YZn3Al2 (P6/mmm)

This crystal was built from YCu3Al2 (P6/mmm) by replacing Cu by Zn.

How was it computed?
The geometry is from r2SCAN (500 eV cutoff) under symmetry constraints. Values from the hybrid HSE06 follow a separate relaxation.

Computing times, on virtual CPUs of a shared AMD EPYC server
Method | k-points | One run
r2SCAN | 9×9×10 | 28 s on 1 CPU
r2SCAN+SOC | 9×9×10 | 74 s on 1 CPU
HSE06 | 7×7×8 | 44 s on 4 CPUs
One run is the wall time to compute the 6-atom cell from scratch, at fixed geometry with those k-points, plus any analysis of its bands, orbitals and charges, which differs between methods.

The plasma energy is the unscreened one, from the bands' slopes on the Fermi surface, which was sampled on a fine grid of its own, and not on the k-mesh. It is not the plasmon's energy, which is shifted by transitions between bands. Among metals that have been measured, Drude fits to optical data mostly come within 10% of such values for simple and noble metals. They are up to about 40% lower for transition metals and their compounds, and lower still for strongly correlated ones. The mean over directions is a root mean square. The product ρλ of resistivity and mean free path follows from the Fermi surface alone, which was sampled on a fine grid of its own, and not on the k-mesh. It assumes one mean free path λ for all electrons, and gives neither ρ nor λ by itself. The smaller it is, the less resistivity a thin film's or wire's surfaces add. As a guide to real films it is rough: among metals that have been measured, fits to resistivity against thickness match it for some, and are larger for most, at times tenfold. The mean over directions is a harmonic one. HSE06 tends to make a metal's bands too wide and its moments too large, so a GGA is often nearer to measurement.

Where are the atoms?
The crystal is hexagonal (P6/mmm). Its primitive cell in fractional coordinates:
a, b, c = 5.35, 5.35, 4.188 Å; α, β, γ = 90°, 90°, 120°
Al 0.3333 0.6667 0
Al 0.6667 0.3333 0
Zn 0.5 0 0.5
Zn 0.5 0.5 0.5
Zn 0 0.5 0.5
Y 0 0 0

What does the calculation predict?
Formation energy (eV/atom): r2SCAN gives −0.270, HSE06 gives −0.239
Volume per atom (Å³): r2SCAN gives 17.30, HSE06 gives 17.92
Drude plasma energy (mean over directions), in eV: r2SCAN gives 5.30
Resistivity times mean free path, ρλ (mean over directions), in 10⁻¹⁶ Ω m²: r2SCAN gives 11.7

It has no band gap in r2SCAN, and the states at the Fermi level are mainly Y d and Al p. It has none in HSE06 either.

What is known of its stability?
At 0 K, PBEsol in a DFT program finds no imaginary vibration at the zone centre, though the machine-learned potential PET-OMat-S finds it unstable, with imaginary vibration in a supercell of 48 atoms (down to 67i cm⁻¹).